Relaxed structures: Si3C

In Si3C, every Si atom was replaced by Ge or Sn. Each began in the structure of Si3C, and the atoms and the lattice relaxed within its symmetry.

Si3C (R-3m), relaxed in PBEsol (our DFT code):
{"group": "R-3m", "cell": {"a": 3.36, "c": 35.456}, "sites": [["C", "6c", 0, 0, 0.2157], ["Si", "6c", 0, 0, 0.0322], ["Si", "6c", 0, 0, 0.2694], ["Si", "6c", 0, 0, 0.4668]]}

Si3C (R-3m), relaxed in BEEF-vdW (VASP):
{"group": "R-3m", "cell": {"a": 3.451, "c": 34.989}, "sites": [["C", "6c", 0, 0, 0.2164], ["Si", "6c", 0, 0, 0.0331], ["Si", "6c", 0, 0, 0.2713], ["Si", "6c", 0, 0, 0.4663]]}

Si3C (R-3m), relaxed in HSEsol (our DFT code):
{"group": "R-3m", "cell": {"a": 3.399, "c": 34.838}, "sites": [["C", "6c", 0, 0, 0.2161], ["Si", "6c", 0, 0, 0.0329], ["Si", "6c", 0, 0, 0.2706], ["Si", "6c", 0, 0, 0.4664]]}

Si3C (R-3m), relaxed in HSE06 (our DFT code):
{"group": "R-3m", "cell": {"a": 3.419, "c": 34.914}, "sites": [["C", "6c", 0, 0, 0.2162], ["Si", "6c", 0, 0, 0.033], ["Si", "6c", 0, 0, 0.2709], ["Si", "6c", 0, 0, 0.4664]]}

Ge3C (R-3m), relaxed in PBEsol (our DFT code):
{"group": "R-3m", "cell": {"a": 3.627, "c": 36.187}, "sites": [["C", "6c", 0, 0, 0.2169], ["Ge", "6c", 0, 0, 0.0331], ["Ge", "6c", 0, 0, 0.2718], ["Ge", "6c", 0, 0, 0.4659]]}

Ge3C (R-3m), relaxed in BEEF-vdW (VASP):
{"group": "R-3m", "cell": {"a": 3.704, "c": 36.743}, "sites": [["C", "6c", 0, 0, 0.2173], ["Ge", "6c", 0, 0, 0.0333], ["Ge", "6c", 0, 0, 0.2722], ["Ge", "6c", 0, 0, 0.4658]]}

Ge3C (R-3m), relaxed in HSEsol (our DFT code):
{"group": "R-3m", "cell": {"a": 3.601, "c": 35.914}, "sites": [["C", "6c", 0, 0, 0.217], ["Ge", "6c", 0, 0, 0.0331], ["Ge", "6c", 0, 0, 0.272], ["Ge", "6c", 0, 0, 0.4659]]}

Ge3C (R-3m), relaxed in HSE06 (our DFT code):
{"group": "R-3m", "cell": {"a": 3.632, "c": 36.167}, "sites": [["C", "6c", 0, 0, 0.2171], ["Ge", "6c", 0, 0, 0.0332], ["Ge", "6c", 0, 0, 0.272], ["Ge", "6c", 0, 0, 0.4659]]}

Ge3C (R-3m), relaxed in LDA (CP2K):
{"group": "R-3m", "cell": {"a": 3.573, "c": 35.617}, "sites": [["C", "6c", 0, 0, 0.2173], ["Ge", "6c", 0, 0, 0.0332], ["Ge", "6c", 0, 0, 0.2724], ["Ge", "6c", 0, 0, 0.466]]}

Sn3C (R-3m), unstable to distortion according to a learned potential, relaxed in PBEsol (our DFT code):
{"group": "R-3m", "cell": {"a": 3.467, "c": 51.723}, "sites": [["C", "6c", 0, 0, 0.2096], ["Sn", "6c", 0, 0, 0.0297], ["Sn", "6c", 0, 0, 0.2527], ["Sn", "6c", 0, 0, 0.472]]}

Sn3C (R-3m), unstable to distortion according to a learned potential, relaxed in BEEF-vdW (VASP):
{"group": "R-3m", "cell": {"a": 3.51, "c": 55.513}, "sites": [["C", "6c", 0, 0, 0.2077], ["Sn", "6c", 0, 0, 0.0282], ["Sn", "6c", 0, 0, 0.248], ["Sn", "6c", 0, 0, 0.4733]]}

Sn3C (R-3m), unstable to distortion according to a learned potential, relaxed in r2SCAN (our DFT code):
{"group": "R-3m", "cell": {"a": 3.447, "c": 54.877}, "sites": [["C", "6c", 0, 0, 0.2077], ["Sn", "6c", 0, 0, 0.0278], ["Sn", "6c", 0, 0, 0.2478], ["Sn", "6c", 0, 0, 0.4735]]}

Sn3C (R-3m), unstable to distortion according to a learned potential, relaxed in HSEsol (our DFT code):
{"group": "R-3m", "cell": {"a": 3.451, "c": 51.241}, "sites": [["C", "6c", 0, 0, 0.2096], ["Sn", "6c", 0, 0, 0.03], ["Sn", "6c", 0, 0, 0.2527], ["Sn", "6c", 0, 0, 0.472]]}

Sn3C (R-3m), unstable to distortion according to a learned potential, relaxed in HSE06 (our DFT code):
{"group": "R-3m", "cell": {"a": 3.48, "c": 51.688}, "sites": [["C", "6c", 0, 0, 0.2095], ["Sn", "6c", 0, 0, 0.03], ["Sn", "6c", 0, 0, 0.2525], ["Sn", "6c", 0, 0, 0.472]]}

Sn3C (R-3m), unstable to distortion according to a learned potential, relaxed in LDA (CP2K):
{"group": "R-3m", "cell": {"a": 3.407, "c": 52.237}, "sites": [["C", "6c", 0, 0, 0.2082], ["Sn", "6c", 0, 0, 0.0285], ["Sn", "6c", 0, 0, 0.2502], ["Sn", "6c", 0, 0, 0.4729]]}

Ge3C (R-3m), held on the lattice of Si3C, relaxed in PBEsol (our DFT code):
{"group": "R-3m", "cell": {"a": 3.361, "c": 35.441}, "sites": [["C", "6c", 0, 0, 0.2153], ["Ge", "6c", 0, 0, 0.0317], ["Ge", "6c", 0, 0, 0.2694], ["Ge", "6c", 0, 0, 0.4671]]}

Ge3C (R-3m), held on the lattice of Si3C, relaxed in BEEF-vdW (VASP):
{"group": "R-3m", "cell": {"a": 3.451, "c": 34.988}, "sites": [["C", "6c", 0, 0, 0.2155], ["Ge", "6c", 0, 0, 0.0325], ["Ge", "6c", 0, 0, 0.2707], ["Ge", "6c", 0, 0, 0.4665]]}

Ge3C (R-3m), held on the lattice of Si3C, relaxed in r2SCAN (our DFT code):
{"group": "R-3m", "cell": {"a": 3.429, "c": 34.953}, "sites": [["C", "6c", 0, 0, 0.2159], ["Ge", "6c", 0, 0, 0.0324], ["Ge", "6c", 0, 0, 0.2711], ["Ge", "6c", 0, 0, 0.4665]]}

Ge3C (R-3m), held on the lattice of Si3C, relaxed in HSEsol (our DFT code):
{"group": "R-3m", "cell": {"a": 3.397, "c": 34.849}, "sites": [["C", "6c", 0, 0, 0.2158], ["Ge", "6c", 0, 0, 0.0323], ["Ge", "6c", 0, 0, 0.2707], ["Ge", "6c", 0, 0, 0.4665]]}

Ge3C (R-3m), held on the lattice of Si3C, relaxed in HSE06 (our DFT code):
{"group": "R-3m", "cell": {"a": 3.419, "c": 34.914}, "sites": [["C", "6c", 0, 0, 0.2157], ["Ge", "6c", 0, 0, 0.0324], ["Ge", "6c", 0, 0, 0.2708], ["Ge", "6c", 0, 0, 0.4665]]}

Ge3C (R-3m), held on the lattice of Si3C, relaxed in LDA (CP2K):
{"group": "R-3m", "cell": {"a": 3.341, "c": 35.067}, "sites": [["C", "6c", 0, 0, 0.2159], ["Ge", "6c", 0, 0, 0.0318], ["Ge", "6c", 0, 0, 0.2702], ["Ge", "6c", 0, 0, 0.467]]}
